Relaxed structures: InGa4Al3P8

In InGa4Al3P8, one P atom in 16 (next to 1 Al, 2 Ga and 1 In) was replaced by S, Ge or Sb. All runs used one cell of 32 atoms, in which the atoms and the lattice relaxed.

InGa4Al3P8 (P-42m), relaxed in r2SCAN:
{"group": "P-42m", "cell": {"a": 5.519, "c": 11.036}, "sites": [["Al", "1a", 0, 0, 0], ["Al", "1b", 0.5, 0.5, 0.5], ["Al", "1c", 0, 0, 0.5], ["Ga", "4m", 0, 0.5, 0.2546], ["In", "1d", 0.5, 0.5, 0], ["P", "4n", 0.238, 0.238, 0.8673], ["P", "4n", 0.2513, 0.2513, 0.3775]]}

InGa4Al3P8 (P-42m), relaxed in PBEsol:
{"group": "P-42m", "cell": {"a": 5.506, "c": 11.008}, "sites": [["Al", "1a", 0, 0, 0], ["Al", "1b", 0.5, 0.5, 0.5], ["Al", "1c", 0, 0, 0.5], ["Ga", "4m", 0, 0.5, 0.2545], ["In", "1d", 0.5, 0.5, 0], ["P", "4n", 0.2384, 0.2384, 0.8673], ["P", "4n", 0.2512, 0.2512, 0.3772]]}

InGa4Al3P8 (P-42m), relaxed in r2SCAN+D3(BJ)-ATM:
{"group": "P-42m", "cell": {"a": 5.5, "c": 10.998}, "sites": [["Al", "1a", 0, 0, 0], ["Al", "1b", 0.5, 0.5, 0.5], ["Al", "1c", 0, 0, 0.5], ["Ga", "4m", 0, 0.5, 0.2546], ["In", "1d", 0.5, 0.5, 0], ["P", "4n", 0.238, 0.238, 0.8672], ["P", "4n", 0.2513, 0.2513, 0.3775]]}

S substituting for P (next to 1 Al, 2 Ga and 1 In) in InGa4Al3P8 (P-42m), 1 in 16, relaxed in r2SCAN:
32
Lattice="-5.5062 5.5062 -0.0017 -5.583 -5.583 0 5.5463 0.0366 10.9465" pbc="T T T"
In -8.285 2.702 0.021
Al -5.5 5.5 0.006
In -2.803 2.803 0.061
P -4.265 -4.256 1.44
P -6.855 -1.37 1.447
P -1.327 -1.318 1.44
P -4.213 1.272 1.447
Ga -5.56 -2.819 2.812
Ga -8.324 -0.065 2.785
Ga -2.764 -0.023 2.812
Ga -5.518 2.741 2.785
P -4.158 -1.425 4.135
P -6.928 1.345 4.104
P -1.383 1.383 4.143
P -4.12 4.12 4.121
Al -2.782 -2.801 5.474
Al -5.551 -0.032 5.469
Al 0.009 -0.009 5.483
Al -2.759 2.759 5.485
P -1.401 -1.411 6.806
P -4.147 1.36 6.804
P 1.411 1.401 6.806
P -1.36 4.147 6.804
Ga 0.05 -2.708 8.141
Ga 2.708 -0.05 8.141
Ga -2.763 -0.014 8.153
Ga 0.014 2.763 8.153
S -1.345 -4.238 9.493
P -4.238 -1.345 9.462
P 1.319 -1.319 9.517
P -1.31 1.31 9.477
Al -0.007 0.007 10.942

S substituting for P (next to 1 Al, 2 Ga and 1 In) in InGa4Al3P8 (P-42m), 1 in 16, relaxed in PBEsol:
32
Lattice="-5.4929 5.4929 -0.0019 -5.5668 -5.5668 0 5.5317 0.0351 10.9211" pbc="T T T"
In -8.262 2.695 0.023
Al -5.487 5.487 0.003
In -2.797 2.797 0.06
P -4.252 -4.241 1.438
P -6.837 -1.368 1.446
P -1.325 -1.314 1.438
P -4.199 1.27 1.446
Ga -5.545 -2.811 2.808
Ga -8.303 -0.065 2.777
Ga -2.755 -0.022 2.808
Ga -5.502 2.737 2.777
P -4.147 -1.42 4.122
P -6.909 1.343 4.086
P -1.379 1.379 4.134
P -4.11 4.11 4.108
Al -2.773 -2.794 5.458
Al -5.536 -0.03 5.451
Al 0.011 -0.011 5.471
Al -2.754 2.754 5.474
P -1.398 -1.407 6.793
P -4.138 1.355 6.791
P 1.407 1.398 6.793
P -1.355 4.138 6.791
Ga 0.048 -2.705 8.124
Ga -2.755 -0.014 8.134
Ga 2.705 -0.048 8.124
Ga 0.014 2.755 8.134
P -4.225 -1.342 9.437
S -1.345 -4.221 9.466
P 1.318 -1.318 9.5
P -1.31 1.31 9.454
Al -0.008 0.008 10.917

S substituting for P (next to 1 Al, 2 Ga and 1 In) in InGa4Al3P8 (P-42m), 1 in 16, relaxed in r2SCAN+D3(BJ)-ATM:
32
Lattice="-5.485 5.485 -0.0016 -5.565 -5.565 0 5.5266 0.0384 10.9057" pbc="T T T"
In -8.254 2.689 0.023
Al -5.479 5.479 0.004
In -2.792 2.792 0.059
P -4.253 -4.243 1.434
P -6.83 -1.369 1.442
P -1.322 -1.312 1.434
P -4.196 1.265 1.442
Ga -5.541 -2.811 2.804
Ga -8.295 -0.068 2.775
Ga -2.754 -0.023 2.804
Ga -5.497 2.73 2.775
P -4.144 -1.421 4.119
P -6.903 1.338 4.086
P -1.377 1.377 4.129
P -4.104 4.104 4.105
Al -5.532 -0.033 5.447
Al -2.773 -2.792 5.453
Al 0.01 -0.01 5.464
Al -2.749 2.749 5.466
P -1.397 -1.407 6.781
P -4.133 1.354 6.779
P 1.407 1.397 6.781
P -1.354 4.133 6.779
Ga 0.049 -2.699 8.112
Ga -2.753 -0.015 8.123
Ga 2.699 -0.049 8.112
Ga 0.015 2.753 8.123
P -4.224 -1.341 9.425
P -1.306 1.306 9.441
S -1.342 -4.223 9.453
P 1.314 -1.314 9.483
Al -0.007 0.007 10.902

Ge substituting for P (next to 1 Al, 2 Ga and 1 In) in InGa4Al3P8 (P-42m), 1 in 16, relaxed in r2SCAN:
32
Lattice="-5.4862 5.4862 -0.0067 -5.5237 -5.5237 0 5.5117 0.012 11.1823" pbc="T T T"
In -2.742 2.742 0.043
Al 0.026 -0.026 0.13
P -4.162 -4.199 1.519
P -1.324 -1.362 1.519
P -6.817 -1.312 1.49
P -4.212 1.294 1.49
Ga -5.505 -2.76 2.837
Ga -2.764 -0.019 2.837
Ga -8.233 -0.019 2.882
Ga -5.504 2.709 2.882
P -4.125 -1.399 4.218
P -1.379 1.379 4.166
P -4.105 4.105 4.213
P -6.876 1.352 4.264
Al -2.768 -2.756 5.603
Al -5.492 -0.032 5.607
Al -0.016 0.016 5.555
Al -2.726 2.726 5.552
P -1.387 -1.36 6.934
P -4.088 1.373 6.931
P 1.36 1.387 6.934
P -1.373 4.088 6.931
Ga 0.008 -2.729 8.281
Ga -2.746 0.001 8.33
Ga 2.729 -0.008 8.281
Ga -0.001 2.746 8.33
Ge -1.285 -4.238 9.662
P -4.208 -1.315 9.689
P 1.308 -1.308 9.68
P -1.302 1.302 9.692
In 2.742 -2.742 11.166
Al 0.004 -0.004 11.169

Ge substituting for P (next to 1 Al, 2 Ga and 1 In) in InGa4Al3P8 (P-42m), 1 in 16, relaxed in PBEsol:
32
Lattice="-5.4696 5.4696 -0.0066 -5.5103 -5.5103 0 5.4966 0.0137 11.1601" pbc="T T T"
In -2.734 2.734 0.041
Al 0.027 -0.027 0.135
P -4.145 -4.186 1.516
P -1.324 -1.365 1.516
P -6.802 -1.311 1.486
P -4.199 1.292 1.486
Ga -5.49 -2.752 2.828
Ga -2.758 -0.02 2.828
Ga -8.208 -0.021 2.88
Ga -5.489 2.698 2.88
P -1.374 1.374 4.148
P -4.115 -1.396 4.206
P -4.094 4.094 4.202
P -6.856 1.345 4.259
Al -0.018 0.018 5.542
Al -2.716 2.716 5.538
Al -2.762 -2.748 5.595
Al -5.476 -0.035 5.601
P -1.384 -1.354 6.923
P -4.074 1.369 6.92
P 1.354 1.384 6.923
P -1.369 4.074 6.92
Ga 0.009 -2.719 8.263
Ga -2.74 0 8.318
Ga 2.719 -0.009 8.263
Ga 0 2.74 8.318
Ge -1.282 -4.228 9.64
P -4.198 -1.313 9.671
P 1.305 -1.305 9.659
P -1.3 1.3 9.672
In 2.734 -2.734 11.142
Al 0.004 -0.004 11.147

Ge substituting for P (next to 1 Al, 2 Ga and 1 In) in InGa4Al3P8 (P-42m), 1 in 16, relaxed in r2SCAN+D3(BJ)-ATM:
32
Lattice="-5.4662 5.4662 -0.0068 -5.5042 -5.5042 0 5.492 0.0122 11.1462" pbc="T T T"
In -2.731 2.731 0.041
Al 0.026 -0.026 0.13
P -4.146 -4.184 1.514
P -1.32 -1.358 1.514
P -6.793 -1.307 1.486
P -4.197 1.289 1.486
Ga -5.485 -2.75 2.828
Ga -2.754 -0.019 2.828
Ga -8.203 -0.02 2.874
Ga -5.484 2.698 2.874
P -4.11 -1.394 4.204
P -1.373 1.373 4.151
P -4.09 4.09 4.199
P -6.851 1.347 4.251
Al -0.016 0.016 5.537
Al -2.716 2.716 5.534
Al -2.758 -2.746 5.586
Al -5.472 -0.032 5.59
P -1.382 -1.355 6.911
P -4.072 1.368 6.908
P 1.355 1.382 6.911
P -1.368 4.072 6.908
Ga 0.008 -2.719 8.253
Ga -2.736 0 8.304
Ga 2.719 -0.008 8.253
Ga 0 2.736 8.304
Ge -1.28 -4.224 9.629
P 1.303 -1.303 9.647
P -4.194 -1.311 9.657
P -1.297 1.297 9.66
In 2.732 -2.732 11.13
Al 0.004 -0.004 11.133

Sb substituting for P (next to 1 Al, 2 Ga and 1 In) in InGa4Al3P8 (P-42m), 1 in 16, relaxed in r2SCAN:
32
Lattice="-5.558 5.558 -0.0072 -5.5636 -5.5636 0 5.568 -0.0045 11.1133" pbc="T T T"
In -2.869 2.869 0.12
Al -5.455 5.455 0.128
P -4.18 -4.238 1.513
P -1.325 -1.383 1.513
P -6.874 -1.288 1.503
P -4.276 1.311 1.503
Ga -5.548 -2.777 2.811
Ga -2.786 -0.015 2.811
Ga -8.306 0.015 2.879
Ga -5.579 2.743 2.879
P -1.395 1.395 4.125
P -4.16 -1.403 4.191
P -4.156 4.156 4.188
P -6.951 1.388 4.261
Al -0.02 0.02 5.497
Al -2.753 2.753 5.502
Al -2.79 -2.774 5.569
Al -5.546 -0.018 5.571
P -1.399 -1.355 6.872
P -4.119 1.393 6.877
P 1.355 1.399 6.872
P -1.393 4.119 6.877
Ga 0.08 -2.689 8.167
Ga 2.689 -0.08 8.167
Ga -2.769 0.004 8.284
Ga -0.004 2.769 8.284
P -4.23 -1.333 9.63
P 1.324 -1.324 9.624
P -1.318 1.318 9.633
Sb -1.321 -4.242 9.651
Al -0.001 0.001 11.102
In -2.774 2.774 11.087

Sb substituting for P (next to 1 Al, 2 Ga and 1 In) in InGa4Al3P8 (P-42m), 1 in 16, relaxed in PBEsol:
32
Lattice="-5.5442 5.5442 -0.0067 -5.5501 -5.5501 0 5.5539 -0.0038 11.0822" pbc="T T T"
In -2.863 2.863 0.12
Al -5.437 5.437 0.132
P -4.166 -4.225 1.509
P -1.326 -1.385 1.509
P -6.86 -1.285 1.499
P -4.265 1.309 1.499
Ga -5.535 -2.77 2.8
Ga -2.78 -0.015 2.8
Ga -8.285 0.016 2.873
Ga -5.567 2.734 2.873
P -1.391 1.391 4.106
P -4.151 -1.399 4.176
P -4.146 4.146 4.174
P -6.934 1.384 4.253
Al -0.022 0.022 5.479
Al -2.745 2.745 5.484
Al -2.785 -2.765 5.555
Al -5.531 -0.019 5.558
P -1.396 -1.348 6.856
P -4.108 1.389 6.861
P 1.348 1.396 6.856
P -1.389 4.108 6.861
Ga 0.08 -2.681 8.142
Ga 2.681 -0.08 8.142
Ga -2.763 0.004 8.263
Ga -0.004 2.763 8.263
Sb -1.317 -4.233 9.625
P -4.219 -1.331 9.6
P 1.321 -1.321 9.597
P -1.317 1.317 9.606
Al -0.002 0.002 11.07
In -2.767 2.767 11.055

Sb substituting for P (next to 1 Al, 2 Ga and 1 In) in InGa4Al3P8 (P-42m), 1 in 16, relaxed in r2SCAN+D3(BJ)-ATM:
32
Lattice="-5.5385 5.5385 -0.0073 -5.5442 -5.5442 0 5.5486 -0.0044 11.0746" pbc="T T T"
In -2.86 2.86 0.121
Al -5.435 5.435 0.128
P -4.165 -4.223 1.508
P -1.321 -1.38 1.508
P -6.849 -1.283 1.499
P -4.262 1.305 1.499
Ga -5.529 -2.768 2.8
Ga -2.777 -0.016 2.8
Ga -8.276 0.015 2.87
Ga -5.56 2.732 2.87
P -1.39 1.39 4.109
P -4.146 -1.398 4.176
P -6.927 1.383 4.249
P -4.141 4.141 4.174
Al -0.021 0.021 5.477
Al -2.743 2.743 5.482
Al -2.781 -2.763 5.55
Al -5.525 -0.019 5.552
P -1.394 -1.349 6.848
P 1.349 1.394 6.848
P -4.104 1.387 6.853
P -1.387 4.104 6.853
Ga 0.08 -2.679 8.137
Ga 2.679 -0.08 8.137
Ga -2.76 0.004 8.255
Ga -0.004 2.76 8.255
Sb -1.316 -4.228 9.617
P -4.216 -1.329 9.594
P 1.319 -1.319 9.59
P -1.313 1.313 9.599
In -2.764 2.764 11.048
Al -0.001 0.001 11.062
